Relaxed structures: Sr2HfTiO6

In Sr2HfTiO6, every Ti atom was replaced by Zr, Ru or Sn. Each began in the structure of Sr2HfTiO6, and the atoms and the lattice relaxed within its symmetry.

Sr2HfRuO6 (P4/mmm), spin-polarized, not the ground state, unstable to distortion according to a learned potential, relaxed in PBEsol (VASP):
{"group": "P4/mmm", "cell": {"a": 4.005, "c": 8.023}, "sites": [["Hf", "1c", 0.5, 0.5, 0], ["O", "2e", 0, 0.5, 0.5], ["O", "2f", 0, 0.5, 0], ["O", "2h", 0.5, 0.5, 0.255], ["Ru", "1d", 0.5, 0.5, 0.5], ["Sr", "2g", 0, 0, 0.2583]]}
